Relaxed structures: Ga2AsBi

The crystal structure of Ga2AsBi was changed from P3m1 to P-4m2 or R3m. The composition was held, and the atoms and the lattice relaxed within each structure's symmetry.

Ga2AsBi (P3m1), relaxed in PBEsol (GPAW):
{"group": "P3m1", "cell": {"a": 4.232, "c": 6.999}, "sites": [["As", "1a", 0, 0, 0.8759], ["Bi", "1c", "2/3", "1/3", 0.3708], ["Ga", "1a", 0, 0, 0.5216], ["Ga", "1c", "2/3", "1/3", 0.9798]]}

Ga2AsBi (P-4m2), relaxed in PBEsol (GPAW):
{"group": "P-4m2", "cell": {"a": 4.242, "c": 6.027}, "sites": [["As", "1c", 0.5, 0.5, 0.5], ["Bi", "1a", 0, 0, 0], ["Ga", "2g", 0, 0.5, 0.2737]]}

Ga2AsBi (R3m), relaxed in PBEsol (GPAW):
{"group": "R3m", "cell": {"a": 4.242, "c": 20.935}, "sites": [["As", "3a", 0, 0, 0.9998], ["Bi", "3a", 0, 0, 0.501], ["Ga", "3a", 0, 0, 0.1176], ["Ga", "3a", 0, 0, 0.6317]]}
